Relaxed structures: NaLiSn2Br6

One point defect at a time was put into NaLiSn2Br6: Br vacancy (site 2 of 2); Li-on-Sn antisite (site 1 of 2); Na-on-Sn antisite (site 1 of 2). The perfect cell has 30 atoms. Its lattice was held, and the atoms relaxed.

NaLiSn2Br6 (R3), relaxed in PBEsol:
{"group": "R3", "cell": {"a": 7.329, "c": 19.547}, "sites": [["Br", "9b", 0.0061, 0.3776, 0.7659], ["Br", "9b", 0.0172, 0.7173, 0.5956], ["Li", "3a", 0, 0, 0.5035], ["Na", "3a", 0, 0, 0.9993], ["Sn", "3a", 0, 0, 0.1901], ["Sn", "3a", 0, 0, 0.6931]]}

A neutral Br vacancy (site 2 of 2) in NaLiSn2Br6 (R3), 30-atom cell, spin-polarized, relaxed in PBEsol:
29
Lattice="-7.3288 0 0 -3.6644 -6.3469 0 0 0 19.5469" pbc="T T T"
Sn -7.351 -4.296 0.432
Br -4.546 -4.218 1.94
Br -5.046 -0.239 1.919
Br -1.285 -1.784 2.03
Li -3.611 -2.054 3.346
Sn -3.638 -6.239 3.708
Br -2.449 -3.782 5.228
Br -5.724 -2.086 5.223
Br -2.64 -0.008 5.158
Na -7.262 -4.055 6.65
Sn -3.585 -1.921 7.054
Br -8.481 -5.875 8.635
Br -5.052 -4.096 8.671
Br -8.16 -1.979 8.659
Li -3.642 -5.987 9.597
Sn -7.339 -3.966 10.547
Br -2.264 -0.197 11.608
Br -9.965 -4.691 11.672
Na -3.759 -2.329 12.94
Sn -7.332 -0.749 13.191
Br -8.815 -2.597 14.829
Br -5.073 -4.083 14.91
Br -4.695 -0.239 14.893
Li -7.347 -4.404 16.27
Sn -3.844 -2.272 16.642
Br -6.447 -2.343 18.043
Br -9.47 -4.441 18.124
Br -6.215 -6.094 18.16
Na -0.028 -0.038 19.53

A neutral Li-on-Sn antisite (site 1 of 2) in NaLiSn2Br6 (R3), 30-atom cell, spin-polarized, relaxed in PBEsol:
30
Lattice="-7.3288 0 0 -3.6644 -6.3469 0 0 0 19.5469" pbc="T T T"
Sn -7.329 -4.231 0.386
Br -4.614 -4.261 1.868
Br -1.332 -1.865 1.868
Br -5.048 -0.221 1.868
Li -3.664 -2.116 3.264
Sn 0 0 3.644
Br -2.517 -3.955 5.085
Br -5.831 -2.19 5.085
Br -2.645 -0.202 5.085
Na -7.329 -4.231 6.51
Sn -3.664 -2.116 6.989
Br -8.539 -6.179 8.493
Br -5.037 -4.306 8.493
Br -8.41 -2.209 8.493
Li 0 0 10.109
Sn -7.329 -4.231 10.266
Br -5.908 -6.124 11.628
Br -9.679 -4.516 11.628
Br -6.4 -2.054 11.628
Na -3.664 -2.116 12.788
Br -4.838 -4.078 14.909
Br -1.378 -2.15 14.909
Br -4.778 -0.118 14.909
Li 0 0 14.936
Li -7.329 -4.231 16.179
Sn -3.664 -2.116 16.659
Br -6.116 -5.998 18.024
Br -9.465 -4.399 18.024
Br -6.406 -2.298 18.024
Na 0 0 19.502

A neutral Na-on-Sn antisite (site 1 of 2) in NaLiSn2Br6 (R3), 30-atom cell, spin-polarized, relaxed in PBEsol:
30
Lattice="-7.3288 0 0 -3.6644 -6.3469 0 0 0 19.5469" pbc="T T T"
Sn -7.329 -4.231 0.36
Br -4.574 -4.264 1.934
Br -1.349 -1.829 1.934
Br -5.07 -0.254 1.934
Li -3.664 -2.116 3.272
Sn 0 0 3.646
Br -2.509 -3.95 5.164
Br -5.831 -2.199 5.164
Br -2.653 -0.198 5.164
Na -7.329 -4.231 6.573
Sn -3.664 -2.116 6.989
Br -8.501 -6.197 8.567
Br -5.041 -4.263 8.567
Br -8.445 -2.234 8.567
Li 0 0 10.035
Sn -7.329 -4.231 10.324
Br -5.864 -6.188 11.649
Br -9.756 -4.522 11.649
Br -6.367 -1.984 11.649
Na -3.664 -2.116 12.871
Na 0 0 13.944
Br -4.979 -3.928 14.902
Br -1.437 -2.348 14.902
Br -4.577 -0.071 14.902
Li -7.329 -4.231 16.198
Sn -3.664 -2.116 16.636
Br -6.107 -5.982 18.08
Br -9.456 -4.414 18.08
Br -6.423 -2.298 18.08
Na 0 0 19.516
